Relaxed structures: BiInO3

In BiInO3, one Bi atom in 8 was replaced by Si, Ge or Cd. All runs used one cell of 40 atoms, in which the atoms and the lattice relaxed.

BiInO3 (Pnma), relaxed in HISS:
{"group": "Pnma", "cell": {"a": 6.011, "b": 8.055, "c": 5.548}, "sites": [["Bi", "4c", 0.0378, 0.25, 0.4876], ["In", "4a", 0, 0, 0], ["O", "4c", 0.0426, 0.75, 0.1354], ["O", "8d", 0.1836, 0.5583, 0.667]]}

Si substituting for Bi in BiInO3 (Pnma), 1 in 8, relaxed in r2SCAN:
40
Lattice="-5.9766 0 -5.5089 6.137 0 -5.6806 0.0802 -8.1529 -5.5948" pbc="T T T"
In 0.291 -8.064 -16.659
O -0.701 -7.489 -14.748
In 3.132 -8.13 -13.967
Si -0.824 -6.115 -13.857
O -0.085 -6.115 -12.388
In 0.197 -4.068 -11.308
Bi 3.416 -6.115 -11.223
Bi -2.527 -6.115 -10.875
O 0.427 -1.993 -10.404
O 2.037 -7.686 -10.294
O 2.037 -4.543 -10.294
O -3.884 -7.696 -10.189
O -3.884 -4.534 -10.189
O -1.081 -7.527 -9.465
O -1.081 -4.702 -9.465
O 5.276 -4.74 -9.239
O 3.499 -2.015 -9.162
O -2.558 -2.061 -9.076
In 3.076 -3.978 -8.462
Bi 0.352 -6.115 -8.449
In -3.005 -4.099 -8.286
Bi -0.118 -2.153 -8.298
O 3.483 -6.115 -8.034
O -3.237 -6.115 -7.588
O 1.177 -3.806 -7.468
O 1.327 -0.765 -7.366
O -4.73 -3.312 -7.28
O 4.291 -3.533 -6.702
O -1.765 -0.543 -6.616
O 4.231 -0.401 -6.499
O -1.826 -3.675 -6.413
O -0.225 -6.115 -6.341
Bi 2.899 -2.059 -5.706
In 0.117 -0.009 -5.714
Bi -3.158 -2.018 -5.62
In 0.131 -4.165 -5.469
O 0.347 -2.084 -4.809
In 2.996 -0.098 -2.867
Bi -0.198 -1.924 -2.704
O 1.096 -0.27 -1.873

Si substituting for Bi in BiInO3 (Pnma), 1 in 8, relaxed in PBEsol:
40
Lattice="-5.9796 0 -5.5205 6.1057 0 -5.6553 0.0631 -8.1267 -5.5879" pbc="T T T"
In 0.241 -8.04 -16.637
O -0.756 -7.473 -14.731
In 3.074 -8.102 -13.947
Si -0.875 -6.095 -13.829
O -0.127 -6.095 -12.354
In 0.163 -4.046 -11.283
Bi 3.41 -6.095 -11.213
Bi -2.513 -6.095 -10.884
O 0.415 -1.983 -10.386
O 2.003 -7.66 -10.267
O 2.003 -4.53 -10.267
O -3.886 -7.7 -10.214
O -3.886 -4.49 -10.214
O -1.094 -7.51 -9.466
O -1.094 -4.68 -9.466
O 5.224 -4.717 -9.21
O -2.557 -2.062 -9.075
O 3.486 -2.001 -9.143
Bi 0.359 -6.095 -8.444
In 3.037 -3.956 -8.445
In -3.032 -4.088 -8.291
Bi -0.184 -2.154 -8.273
O 3.428 -6.095 -7.972
O -3.276 -6.095 -7.597
O 1.138 -3.815 -7.454
O -4.736 -3.28 -7.269
O 1.307 -0.784 -7.336
O 4.278 -3.501 -6.706
O -1.765 -0.563 -6.638
O 4.2 -0.387 -6.49
O -1.842 -3.677 -6.422
O -0.257 -6.095 -6.327
Bi 2.838 -2.057 -5.69
In 0.1 -0.018 -5.695
Bi -3.204 -2.006 -5.623
In 0.115 -4.151 -5.461
O 0.352 -2.081 -4.798
In 2.974 -0.107 -2.857
Bi -0.247 -1.909 -2.685
O 1.075 -0.248 -1.866

Ge substituting for Bi in BiInO3 (Pnma), 1 in 8, spin-polarized, relaxed in r2SCAN:
40
Lattice="-6.0052 0 -5.5349 6.0564 0 -5.5897 0.0256 -8.1146 -5.5623" pbc="T T T"
In 0.104 -8.072 -16.619
O -0.961 -7.499 -14.717
Ge -0.07 -6.086 -13.952
In 3.025 -8.103 -13.923
O -0.23 -6.086 -12.138
In 0.061 -4.046 -11.189
Bi 3.307 -6.086 -11.133
Bi -2.707 -6.086 -11.016
O 0.318 -2.001 -10.373
O -4.002 -7.692 -10.221
O 1.928 -7.628 -10.201
O -4.002 -4.48 -10.221
O 1.928 -4.544 -10.201
O -1.073 -7.665 -9.328
O -1.073 -4.507 -9.328
O 5.044 -4.673 -9.182
O 3.343 -2.062 -9.077
O -2.688 -1.995 -9.05
In 3.046 -8.105 -8.351
Bi 0.298 -6.086 -8.394
In 3.046 -4.067 -8.351
In -3.031 -4.069 -8.333
Bi -0.212 -2.135 -8.256
O -3.262 -6.086 -7.617
O 2.769 -6.086 -7.613
O 1.121 -3.692 -7.407
O -4.808 -3.405 -7.311
O 1.223 -0.653 -7.338
O 4.188 -3.554 -6.569
O -1.843 -0.503 -6.542
O 4.156 -0.404 -6.474
O -1.875 -3.653 -6.447
O -0.245 -6.086 -6.271
Bi 2.793 -2.028 -5.651
Bi -3.237 -2.03 -5.624
In 0.036 -0.011 -5.627
In 0.052 -4.1 -5.494
O 0.293 -2.057 -4.81
Bi -0.237 -1.923 -2.694
O 1.096 -0.365 -1.845

Ge substituting for Bi in BiInO3 (Pnma), 1 in 8, spin-polarized, relaxed in PBEsol:
40
Lattice="-5.9816 0 -5.5368 6.0369 0 -5.5963 0.0277 -8.08 -5.5665" pbc="T T T"
In 0.106 -8.035 -16.63
O -0.932 -7.475 -14.73
Ge -0.014 -6.06 -13.955
In 3.009 -8.07 -13.936
O -0.242 -6.06 -12.13
Bi 3.318 -6.06 -11.158
In 0.065 -4.027 -11.191
Bi -2.651 -6.06 -11.02
O 0.338 -1.991 -10.378
O -3.969 -7.677 -10.239
O 1.93 -7.598 -10.201
O 1.93 -4.522 -10.201
O -3.969 -4.443 -10.239
O -1.073 -7.63 -9.343
O -1.073 -4.49 -9.343
O 5.05 -4.645 -9.193
O 3.353 -2.052 -9.083
O -2.656 -1.988 -9.053
In 3.046 -8.07 -8.361
Bi 0.346 -6.06 -8.394
In 3.046 -4.05 -8.361
In -3.028 -4.05 -8.34
Bi -0.246 -2.139 -8.258
O -3.34 -6.06 -7.628
O 2.759 -6.06 -7.62
O 1.113 -3.704 -7.412
O -4.778 -3.362 -7.288
O 1.231 -0.678 -7.318
O 4.187 -3.523 -6.595
O -1.823 -0.517 -6.565
O -1.874 -3.653 -6.463
O 4.135 -0.387 -6.493
O -0.267 -6.06 -6.278
Bi 2.748 -2.022 -5.659
Bi -3.261 -2.018 -5.629
In 0.037 -0.013 -5.625
In 0.051 -4.085 -5.497
O 0.311 -2.049 -4.812
Bi -0.273 -1.901 -2.692
O 1.085 -0.336 -1.846

Ge substituting for Bi in BiInO3 (Pnma), 1 in 8, spin-polarized, relaxed in HISS:
40
Lattice="-5.9808 0 -5.4866 6.028 0 -5.5367 0.0236 -8.0446 -5.5117" pbc="T T T"
In 0.102 -8.002 -16.471
O -0.968 -7.433 -14.578
In 3.008 -8.031 -13.796
Ge -0.1 -6.033 -13.822
O -0.215 -6.033 -12.032
In 0.059 -4.01 -11.088
Bi 3.275 -6.033 -11.017
Bi -2.717 -6.033 -10.918
O 0.301 -1.984 -10.266
O -3.995 -7.606 -10.133
O 1.92 -7.562 -10.126
O -3.995 -4.461 -10.133
O 1.92 -4.505 -10.126
O -1.064 -7.593 -9.224
O -1.064 -4.474 -9.224
O 5.013 -4.634 -9.091
O -2.694 -1.978 -8.984
O 3.31 -2.044 -9.009
In 3.026 -8.036 -8.271
Bi 0.267 -6.033 -8.327
In -3.02 -4.036 -8.259
In 3.026 -4.031 -8.271
Bi -0.192 -2.105 -8.181
O -3.213 -6.033 -7.53
O 2.772 -6.033 -7.532
O 1.117 -3.637 -7.352
O -4.806 -3.395 -7.277
O 1.198 -0.627 -7.302
O 4.159 -3.527 -6.484
O -1.846 -0.495 -6.459
O -1.869 -3.61 -6.371
O 4.135 -0.413 -6.396
O -0.232 -6.033 -6.234
Bi -3.2 -2.018 -5.574
Bi 2.805 -2.004 -5.599
In 0.035 -0.012 -5.577
In 0.054 -4.065 -5.448
O 0.277 -2.039 -4.754
Bi -0.215 -1.917 -2.669
O 1.093 -0.385 -1.841

Ge substituting for Bi in BiInO3 (Pnma), 1 in 8, spin-polarized, relaxed in HSE06:
40
Lattice="-6.0024 0 -5.5227 6.055 0 -5.5788 0.0263 -8.0965 -5.5508" pbc="T T T"
In 0.109 -8.052 -16.587
O -0.965 -7.482 -14.688
In 3.025 -8.084 -13.894
Ge -0.088 -6.072 -13.92
O -0.225 -6.072 -12.112
In 0.065 -4.032 -11.166
Bi 3.299 -6.072 -11.104
Bi -2.712 -6.072 -10.995
O 0.32 -1.994 -10.339
O -3.999 -7.663 -10.202
O 1.93 -7.605 -10.189
O -3.999 -4.482 -10.202
O 1.93 -4.54 -10.189
O -1.064 -7.642 -9.299
O -1.064 -4.503 -9.299
O 5.038 -4.663 -9.165
O 3.342 -2.058 -9.071
O -2.687 -1.991 -9.043
Bi 0.286 -6.072 -8.383
In 3.042 -8.089 -8.332
In -3.03 -4.061 -8.315
In 3.042 -4.056 -8.332
Bi -0.199 -2.127 -8.239
O -3.248 -6.072 -7.589
O 2.775 -6.072 -7.588
O 1.122 -3.671 -7.398
O -4.814 -3.398 -7.308
O 1.215 -0.65 -7.336
O 4.182 -3.543 -6.545
O -1.846 -0.505 -6.517
O 4.153 -0.412 -6.453
O -1.875 -3.636 -6.424
O -0.244 -6.072 -6.273
Bi -3.222 -2.027 -5.612
Bi 2.807 -2.021 -5.64
In 0.038 -0.016 -5.615
In 0.056 -4.092 -5.486
O 0.293 -2.054 -4.789
Bi -0.226 -1.921 -2.689
O 1.096 -0.377 -1.848

Cd substituting for Bi in BiInO3 (Pnma), 1 in 8, spin-polarized, relaxed in r2SCAN:
40
Lattice="-5.9582 0 -5.5927 5.9848 0 -5.6216 0.0133 -8.1108 -5.6071" pbc="T T T"
O -0.97 -7.742 -14.938
In -2.912 -8.098 -14.028
In 2.971 -8.096 -14.039
Cd 0.232 -6.083 -14.019
O -0.254 -6.083 -11.847
In 0.029 -8.097 -11.217
Bi 3.216 -6.083 -11.208
In 0.029 -4.07 -11.217
Bi -2.668 -6.083 -11.136
O 0.332 -2.036 -10.464
O -4.041 -7.615 -10.264
O 1.93 -7.644 -10.264
O -4.041 -4.551 -10.264
O 1.93 -4.522 -10.264
O -1.124 -7.605 -9.373
O -1.124 -4.561 -9.373
O 4.989 -4.424 -9.345
O -2.675 -2.034 -9.159
O 3.296 -2.021 -9.173
Bi 0.278 -6.083 -8.488
In -3.014 -4.07 -8.418
In 3.047 -4.068 -8.435
Bi -0.248 -1.993 -8.363
O -3.467 -6.083 -7.668
O 2.751 -6.083 -7.668
O 1.119 -3.61 -7.459
O -4.802 -3.459 -7.368
O 1.169 -0.597 -7.383
O -1.897 -3.608 -6.571
O 4.131 -3.537 -6.604
O -1.841 -0.518 -6.59
O 4.075 -0.447 -6.586
O -0.3 -6.083 -6.401
Bi -3.24 -2.044 -5.689
Bi 2.732 -2.011 -5.704
In 0.012 -8.083 -5.594
In 0.012 -4.083 -5.594
O 0.319 -2.02 -4.857
Bi -0.261 -2.062 -2.756
O 1.105 -0.445 -1.852

Cd substituting for Bi in BiInO3 (Pnma), 1 in 8, spin-polarized, relaxed in PBEsol:
40
Lattice="-5.9377 0 -5.5927 5.9789 0 -5.6371 0.0206 -8.0712 -5.6149" pbc="T T T"
O -0.918 -7.724 -14.935
In 2.974 -8.062 -14.068
In -2.893 -8.055 -14.045
Cd 0.227 -6.053 -14.017
O -0.251 -6.053 -11.865
Bi 3.238 -6.053 -11.261
In 0.042 -8.063 -11.223
In 0.042 -4.043 -11.223
Bi -2.614 -6.053 -11.127
O 0.362 -2.02 -10.476
O -3.992 -7.615 -10.297
O 1.935 -7.601 -10.27
O -3.992 -4.492 -10.297
O 1.935 -4.506 -10.27
O -1.123 -7.554 -9.406
O -1.123 -4.552 -9.406
O 5.019 -4.383 -9.342
O -2.637 -2.018 -9.167
O 3.321 -2.018 -9.189
Bi 0.321 -6.053 -8.491
In 3.045 -4.052 -8.452
In -3.005 -4.044 -8.43
Bi -0.275 -1.971 -8.371
O -3.493 -6.053 -7.694
O 2.75 -6.053 -7.678
O 1.118 -3.613 -7.467
O 1.198 -0.633 -7.359
O -4.76 -3.403 -7.337
O 4.164 -3.477 -6.662
O -1.903 -3.63 -6.571
O -1.795 -0.559 -6.639
O 4.055 -0.406 -6.593
O -0.314 -6.053 -6.4
Bi -3.261 -2.032 -5.701
Bi 2.698 -2.004 -5.723
In 0.019 -8.044 -5.602
In 0.019 -4.063 -5.602
O 0.341 -2.015 -4.861
Bi -0.296 -2.065 -2.756
O 1.098 -0.423 -1.853

Cd substituting for Bi in BiInO3 (Pnma), 1 in 8, spin-polarized, relaxed in HISS:
40
Lattice="-5.9271 0 -5.5493 5.93 0 -5.5528 0.0014 -8.0658 -5.551" pbc="T T T"
O -1.001 -7.678 -14.81
In 2.932 -8.045 -13.876
Cd 0.153 -6.049 -13.843
O -0.416 -6.049 -11.666
Bi 3.173 -6.049 -11.079
In 0.016 -4.011 -11.09
Bi -2.626 -6.049 -11.045
O 0.284 -1.999 -10.356
O 1.88 -7.575 -10.161
O -3.963 -7.532 -10.21
O -3.963 -4.567 -10.21
O 1.88 -4.524 -10.161
O -1.166 -7.504 -9.3
O -1.166 -4.595 -9.3
O 4.927 -4.421 -9.26
O -2.726 -2.031 -9.079
O 3.203 -2.002 -9.081
Bi 0.251 -6.049 -8.418
In -2.998 -4.053 -8.323
In 3.011 -4.033 -8.345
Bi -0.226 -1.969 -8.267
In -2.918 0 -8.343
O -3.493 -6.049 -7.566
O 2.803 -6.049 -7.542
O 1.095 -3.603 -7.412
O -4.817 -3.505 -7.347
O 1.111 -0.528 -7.349
O -1.895 -3.605 -6.493
O 4.081 -3.553 -6.492
O -1.848 -0.48 -6.491
O 4.033 -0.428 -6.495
O -0.28 -6.049 -6.352
In 0.015 -8.026 -5.554
In 0.015 -4.073 -5.554
Bi -3.181 -2.025 -5.634
Bi 2.747 -2.008 -5.635
In 0.014 -0.022 -5.539
O 0.283 -2.033 -4.805
Bi -0.228 -2.064 -2.716
O 1.093 -0.43 -1.861

Cd substituting for Bi in BiInO3 (Pnma), 1 in 8, spin-polarized, relaxed in HSE06:
40
Lattice="-5.9504 0 -5.579 5.9668 0 -5.5969 0.0082 -8.1167 -5.5879" pbc="T T T"
O -0.966 -7.758 -14.89
In -2.924 -8.113 -13.976
In 2.964 -8.1 -13.974
Cd 0.169 -6.088 -13.943
O -0.392 -6.088 -11.76
Bi 3.202 -6.088 -11.17
In 0.029 -4.038 -11.16
Bi -2.607 -6.088 -11.087
O 0.314 -2.011 -10.433
O -3.971 -7.589 -10.268
O -3.971 -4.586 -10.268
O 1.897 -7.615 -10.218
O 1.897 -4.56 -10.218
O -1.18 -7.53 -9.391
O -1.18 -4.645 -9.391
O 4.985 -4.417 -9.311
O -2.712 -2.039 -9.129
O 3.246 -2.019 -9.138
Bi 0.275 -6.088 -8.463
In -3.003 -4.075 -8.377
In 3.026 -4.062 -8.397
Bi -0.237 -1.947 -8.333
O -3.506 -6.088 -7.619
O 2.82 -6.088 -7.593
O 1.097 -3.638 -7.462
O -4.815 -3.513 -7.367
O 1.143 -0.546 -7.376
O 4.124 -3.55 -6.562
O -1.834 -0.508 -6.553
O -1.91 -3.647 -6.531
O 4.049 -0.412 -6.54
O -0.296 -6.088 -6.381
Bi -3.204 -2.043 -5.671
Bi 2.755 -2.016 -5.68
In 0.023 -8.08 -5.6
In 0.023 -4.095 -5.6
In 0.02 -0.02 -5.572
O 0.306 -2.048 -4.845
Bi -0.245 -2.111 -2.745
O 1.089 -0.42 -1.875
